Relaxed structures: Sr3GeO

Biaxial strain was applied to Sr3GeO in the (001) plane. Positive strain is tensile. The atoms and the rest of the lattice relaxed, so that the only stress is the imposed one.

Sr3GeO (Pnma), -0.75% biaxial strain in the (001) plane, relaxed in r2SCAN (VASP):
{"group": "Pnma", "cell": {"a": 7.112, "b": 10.049, "c": 7.175}, "sites": [["Ge", "4c", 0.0213, 0.25, 0.497], ["O", "4a", 0, 0, 0], ["Sr", "4c", 0.0084, 0.75, 0.0606], ["Sr", "8d", 0.2215, 0.5311, 0.7211]]}

Sr3GeO (Pnma), -0.75% biaxial strain in the (001) plane, relaxed in PBEsol (VASP):
{"group": "Pnma", "cell": {"a": 7.05, "b": 9.961, "c": 7.111}, "sites": [["Ge", "4c", 0.0227, 0.25, 0.4965], ["O", "4a", 0, 0, 0], ["Sr", "4c", 0.0086, 0.75, 0.0616], ["Sr", "8d", 0.2213, 0.5317, 0.7208]]}

Sr3GeO (Pnma), +0.75% biaxial strain in the (001) plane, relaxed in r2SCAN (VASP):
{"group": "Pnma", "cell": {"a": 7.219, "b": 10.201, "c": 7.107}, "sites": [["Ge", "4c", 0.0279, 0.25, 0.4921], ["O", "4a", 0, 0, 0], ["Sr", "4c", 0.0108, 0.75, 0.0604], ["Sr", "8d", 0.2178, 0.5319, 0.7175]]}

Sr3GeO (Pnma), +0.75% biaxial strain in the (001) plane, relaxed in PBEsol (VASP):
{"group": "Pnma", "cell": {"a": 7.156, "b": 10.111, "c": 7.04}, "sites": [["Ge", "4c", 0.0288, 0.25, 0.4915], ["O", "4a", 0, 0, 0], ["Sr", "4c", 0.0108, 0.75, 0.0611], ["Sr", "8d", 0.2177, 0.5322, 0.7173]]}

Sr3GeO (Pnma), +1.5% biaxial strain in the (001) plane, relaxed in r2SCAN (VASP):
{"group": "Pnma", "cell": {"a": 7.273, "b": 10.277, "c": 7.075}, "sites": [["Ge", "4c", 0.0311, 0.25, 0.4899], ["O", "4a", 0, 0, 0], ["Sr", "4c", 0.0119, 0.75, 0.0607], ["Sr", "8d", 0.216, 0.5325, 0.716]]}

Sr3GeO (Pnma), +1.5% biaxial strain in the (001) plane, relaxed in PBEsol (VASP):
{"group": "Pnma", "cell": {"a": 7.209, "b": 10.186, "c": 7.006}, "sites": [["Ge", "4c", 0.032, 0.25, 0.4889], ["O", "4a", 0, 0, 0], ["Sr", "4c", 0.0119, 0.75, 0.0611], ["Sr", "8d", 0.2159, 0.5326, 0.7157]]}

Sr3GeO (Pnma), +1.5% biaxial strain in the (001) plane, other dimensions held, relaxed in r2SCAN (VASP):
{"group": "Pnma", "cell": {"a": 7.273, "b": 10.277, "c": 7.141}, "sites": [["Ge", "4c", 0.0302, 0.25, 0.4914], ["O", "4a", 0, 0, 0], ["Sr", "4c", 0.0117, 0.75, 0.0615], ["Sr", "8d", 0.2165, 0.5326, 0.7165]]}

Sr3GeO (Pnma), +1.5% biaxial strain in the (001) plane, other dimensions held, relaxed in PBEsol (VASP):
{"group": "Pnma", "cell": {"a": 7.209, "b": 10.186, "c": 7.076}, "sites": [["Ge", "4c", 0.0307, 0.25, 0.4906], ["O", "4a", 0, 0, 0], ["Sr", "4c", 0.0117, 0.75, 0.0618], ["Sr", "8d", 0.2167, 0.5327, 0.7164]]}
